Relaxed structures: Ga4PBi2Sb

A uniaxial stress strained Ga4PBi2Sb along [001]. Positive strain is tensile. The atoms and the rest of the lattice relaxed, so that the only stress is the imposed one.

Ga4PBi2Sb (I-42m), relaxed in PBE (GPAW):
{"group": "I-42m", "cell": {"a": 6.14, "c": 12.326}, "sites": [["Bi", "4d", 0, 0.5, 0.25], ["Ga", "8i", 0.2307, 0.2307, 0.385], ["P", "2b", 0, 0, 0.5], ["Sb", "2a", 0, 0, 0]]}

Ga4PBi2Sb (I-42m), relaxed in r2SCAN+rVV10 (VASP):
{"group": "I-42m", "cell": {"a": 6.027, "c": 12.102}, "sites": [["Bi", "4d", 0, 0.5, 0.25], ["Ga", "8i", 0.2298, 0.2298, 0.3856], ["P", "2b", 0, 0, 0.5], ["Sb", "2a", 0, 0, 0]]}

Ga4PBi2Sb (I-42m), +1.5% uniaxial strain along [001], relaxed in PBEsol (VASP):
{"group": "I-42m", "cell": {"a": 6.002, "c": 12.298}, "sites": [["Bi", "4d", 0, 0.5, 0.25], ["Ga", "8i", 0.2294, 0.2294, 0.3856], ["P", "2b", 0, 0, 0.5], ["Sb", "2a", 0, 0, 0]]}

Ga4PBi2Sb (I-42m), +1.5% uniaxial strain along [001], relaxed in PBE (GPAW):
{"group": "I-42m", "cell": {"a": 6.112, "c": 12.511}, "sites": [["Bi", "4d", 0, 0.5, 0.25], ["Ga", "8i", 0.2306, 0.2306, 0.385], ["P", "2b", 0, 0, 0.5], ["Sb", "2a", 0, 0, 0]]}

Ga4PBi2Sb (I-42m), +3% uniaxial strain along [001], relaxed in PBEsol (VASP):
{"group": "I-42m", "cell": {"a": 5.975, "c": 12.48}, "sites": [["Bi", "4d", 0, 0.5, 0.25], ["Ga", "8i", 0.2293, 0.2293, 0.3856], ["P", "2b", 0, 0, 0.5], ["Sb", "2a", 0, 0, 0]]}

Ga4PBi2Sb (I-42m), +3% uniaxial strain along [001], relaxed in PBE (GPAW):
{"group": "I-42m", "cell": {"a": 6.085, "c": 12.696}, "sites": [["Bi", "4d", 0, 0.5, 0.25], ["Ga", "8i", 0.2305, 0.2305, 0.3851], ["P", "2b", 0, 0, 0.5], ["Sb", "2a", 0, 0, 0]]}

Ga4PBi2Sb (I-42m), +4.5% uniaxial strain along [001], relaxed in PBEsol (VASP):
{"group": "I-42m", "cell": {"a": 5.949, "c": 12.662}, "sites": [["Bi", "4d", 0, 0.5, 0.25], ["Ga", "8i", 0.2292, 0.2292, 0.3856], ["P", "2b", 0, 0, 0.5], ["Sb", "2a", 0, 0, 0]]}

Ga4PBi2Sb (I-42m), +4.5% uniaxial strain along [001], relaxed in PBE (GPAW):
{"group": "I-42m", "cell": {"a": 6.06, "c": 12.881}, "sites": [["Bi", "4d", 0, 0.5, 0.25], ["Ga", "8i", 0.2305, 0.2305, 0.3852], ["P", "2b", 0, 0, 0.5], ["Sb", "2a", 0, 0, 0]]}

Ga4PBi2Sb (I-42m), +4.5% uniaxial strain along [001], relaxed in r2SCAN+rVV10 (VASP):
{"group": "I-42m", "cell": {"a": 5.949, "c": 12.646}, "sites": [["Bi", "4d", 0, 0.5, 0.25], ["Ga", "8i", 0.2293, 0.2293, 0.3853], ["P", "2b", 0, 0, 0.5], ["Sb", "2a", 0, 0, 0]]}

Ga4PBi2Sb (I-42m), +4.5% uniaxial strain along [001], other dimensions held, relaxed in PBEsol (VASP):
{"group": "I-42m", "cell": {"a": 6.031, "c": 12.662}, "sites": [["Bi", "4d", 0, 0.5, 0.25], ["Ga", "8i", 0.2293, 0.2293, 0.3856], ["P", "2b", 0, 0, 0.5], ["Sb", "2a", 0, 0, 0]]}

Ga4PBi2Sb (I-42m), +4.5% uniaxial strain along [001], other dimensions held, relaxed in PBE (GPAW):
{"group": "I-42m", "cell": {"a": 6.14, "c": 12.881}, "sites": [["Bi", "4d", 0, 0.5, 0.25], ["Ga", "8i", 0.2305, 0.2305, 0.3851], ["P", "2b", 0, 0, 0.5], ["Sb", "2a", 0, 0, 0]]}
